Crystal record: Pt7Ag5 (C2/m)

The starting structure is a calculated one from the Alexandria database (agm003212240).

Method
The geometry is from r2SCAN (our DFT code, 500 eV cutoff) under symmetry constraints. Single-point runs followed with the hybrid HSE06 (our DFT code). Values from PBEsol (our DFT code) and the machine-learned potential MACE-MPA-0 follow a separate relaxation.

Computing times, on virtual CPUs of a shared AMD EPYC server
Method | k-points | One run
r2SCAN (our DFT code) | 7×7×4 | 2.5 min on 1 CPU
r2SCAN (VASP) | 7×7×4 | not given
PBEsol (our DFT code) | 7×7×4 | 85 s on 1 CPU
v2-sregTM (VASP) | 7×7×4 | not given
r2SCAN+SOC (our DFT code) | 7×7×4 | 2 min on 4 CPUs
HSE06 (our DFT code) | 7×7×4 | 99 s on 8 CPUs
MACE-MPA-0 | n/a | under 1 s on 1 CPU
One run is the wall time to compute the 12-atom cell from scratch, at fixed geometry with those k-points, plus any analysis of its bands, orbitals and charges, which differs between methods.

HSE06 tends to make a metal's bands too wide and its moments too large, so a GGA is often nearer to measurement. The density of states is a broadened average over interpolated bands, and can be 20% or more from the value at the Fermi level itself.

Properties
Property | r2SCAN | HSE06 | PBEsol | MACE-MPA-0
Formation energy (eV/atom) | −0.053 | n/a | −0.025 | −0.009
Volume per atom (Å³) | 15.87 | n/a | 15.49 | 16.25
Bulk modulus (GPa) | n/a | n/a | 212 | 170
Density of states within 0.4 eV of E_F (states/eV per atom) | 0.58 | 0.43 | 0.64 | n/a
Shear modulus (GPa) | n/a | n/a | 68 | 52
Debye temperature from elasticity (K) | n/a | n/a | 268 | 236
Highest phonon at Γ (cm⁻¹) | n/a | n/a | 212 | 190

It has no band gap in r2SCAN, and the states at the Fermi level are mainly Pt d. It has none in HSE06 either.

Stability
At 0 K, PBEsol finds no imaginary vibration at the zone centre.

Structure
data_Pt7Ag5
_symmetry_space_group_name_H-M 'C2/m'
_symmetry_Int_Tables_number 12
_cell_length_a 9.787
_cell_length_b 5.617
_cell_length_c 8.436
_cell_angle_alpha 90
_cell_angle_beta 124.78
_cell_angle_gamma 90
loop_
_atom_site_label
_atom_site_fract_x
_atom_site_fract_y
_atom_site_fract_z
Ag1 0 0.5 0
Ag2 0.25 0.25 0
Ag3 0.499 0 0.3348
Pt1 0 0 0
Pt2 0.0049 0 0.3413
Pt3 0.2456 0.2493 0.3297